Relaxed structures: YRh3B2

In YRh3B2, every Y atom was replaced by Sc or Lu. Each began in the structure of YRh3B2, and the atoms and the lattice relaxed within its symmetry.

YRh3B2 (P6/mmm), relaxed in SOGGA (VASP):
{"group": "P6/mmm", "cell": {"a": 5.336, "c": 3.104}, "sites": [["B", "2c", "1/3", "2/3", 0], ["Rh", "3g", 0, 0.5, 0.5], ["Y", "1a", 0, 0, 0]]}

YRh3B2 (P6/mmm), relaxed in MS2 (GPAW):
{"group": "P6/mmm", "cell": {"a": 5.383, "c": 3.118}, "sites": [["B", "2c", "1/3", "2/3", 0], ["Rh", "3g", 0, 0.5, 0.5], ["Y", "1a", 0, 0, 0]]}

ScRh3B2 (P6/mmm), relaxed in SOGGA (VASP):
{"group": "P6/mmm", "cell": {"a": 5.296, "c": 3.034}, "sites": [["B", "2c", "1/3", "2/3", 0], ["Rh", "3g", 0, 0.5, 0.5], ["Sc", "1a", 0, 0, 0]]}

ScRh3B2 (P6/mmm), relaxed in MS2 (GPAW):
{"group": "P6/mmm", "cell": {"a": 5.354, "c": 3.029}, "sites": [["B", "2c", "1/3", "2/3", 0], ["Rh", "3g", 0, 0.5, 0.5], ["Sc", "1a", 0, 0, 0]]}

ScRh3B2 (P6/mmm), relaxed in HSE06 (our DFT code):
{"group": "P6/mmm", "cell": {"a": 5.442, "c": 2.899}, "sites": [["B", "2c", "1/3", "2/3", 0], ["Rh", "3g", 0, 0.5, 0.5], ["Sc", "1a", 0, 0, 0]]}

LuRh3B2 (P6/mmm), relaxed in r2SCAN (our DFT code):
{"group": "P6/mmm", "cell": {"a": 5.352, "c": 3.111}, "sites": [["B", "2c", "1/3", "2/3", 0], ["Lu", "1a", 0, 0, 0], ["Rh", "3g", 0, 0.5, 0.5]]}

LuRh3B2 (P6/mmm), relaxed in SOGGA (VASP):
{"group": "P6/mmm", "cell": {"a": 5.309, "c": 3.093}, "sites": [["B", "2c", "1/3", "2/3", 0], ["Lu", "1a", 0, 0, 0], ["Rh", "3g", 0, 0.5, 0.5]]}

LuRh3B2 (P6/mmm), relaxed in MS2 (GPAW):
{"group": "P6/mmm", "cell": {"a": 5.351, "c": 3.095}, "sites": [["B", "2c", "1/3", "2/3", 0], ["Lu", "1a", 0, 0, 0], ["Rh", "3g", 0, 0.5, 0.5]]}

LuRh3B2 (P6/mmm), relaxed in HSE06 (our DFT code):
{"group": "P6/mmm", "cell": {"a": 5.399, "c": 3.028}, "sites": [["B", "2c", "1/3", "2/3", 0], ["Lu", "1a", 0, 0, 0], ["Rh", "3g", 0, 0.5, 0.5]]}

ScRh3B2 (P6/mmm), held on the lattice of YRh3B2, relaxed in r2SCAN (our DFT code):
{"group": "P6/mmm", "cell": {"a": 5.385, "c": 3.126}, "sites": [["B", "2c", "1/3", "2/3", 0], ["Rh", "3g", 0, 0.5, 0.5], ["Sc", "1a", 0, 0, 0]]}

ScRh3B2 (P6/mmm), held on the lattice of YRh3B2, relaxed in PBEsol (our DFT code):
{"group": "P6/mmm", "cell": {"a": 5.351, "c": 3.112}, "sites": [["B", "2c", "1/3", "2/3", 0], ["Rh", "3g", 0, 0.5, 0.5], ["Sc", "1a", 0, 0, 0]]}

ScRh3B2 (P6/mmm), held on the lattice of YRh3B2, relaxed in SOGGA (VASP):
{"group": "P6/mmm", "cell": {"a": 5.336, "c": 3.104}, "sites": [["B", "2c", "1/3", "2/3", 0], ["Rh", "3g", 0, 0.5, 0.5], ["Sc", "1a", 0, 0, 0]]}

ScRh3B2 (P6/mmm), held on the lattice of YRh3B2, relaxed in MS2 (GPAW):
{"group": "P6/mmm", "cell": {"a": 5.383, "c": 3.118}, "sites": [["B", "2c", "1/3", "2/3", 0], ["Rh", "3g", 0, 0.5, 0.5], ["Sc", "1a", 0, 0, 0]]}

ScRh3B2 (P6/mmm), held on the lattice of YRh3B2, relaxed in HSE06 (our DFT code):
{"group": "P6/mmm", "cell": {"a": 5.426, "c": 3.034}, "sites": [["B", "2c", "1/3", "2/3", 0], ["Rh", "3g", 0, 0.5, 0.5], ["Sc", "1a", 0, 0, 0]]}
